Relaxed structures: ZrO2

In ZrO2 at 16 GPa, every Zr atom was replaced by Sb, Ce or Hf. Each began in the structure of ZrO2, and the atoms and the lattice relaxed at 16 GPa within its symmetry.

SbO2 (Fm-3m), at 16 GPa, relaxed in PBEsol (GPAW):
{"group": "Fm-3m", "cell": {"a": 5.105}, "sites": [["O", "8c", 0.25, 0.25, 0.25], ["Sb", "4a", 0, 0, 0]]}

CeO2 (Fm-3m), at 16 GPa, relaxed in PBEsol (GPAW):
{"group": "Fm-3m", "cell": {"a": 5.278}, "sites": [["Ce", "4a", 0, 0, 0], ["O", "8c", 0.25, 0.25, 0.25]]}

HfO2 (Fm-3m), at 16 GPa, relaxed in PBEsol (GPAW) (doubtful):
{"group": "Fm-3m", "cell": {"a": 4.959}, "sites": [["Hf", "4a", 0, 0, 0], ["O", "8c", 0.25, 0.25, 0.25]]}
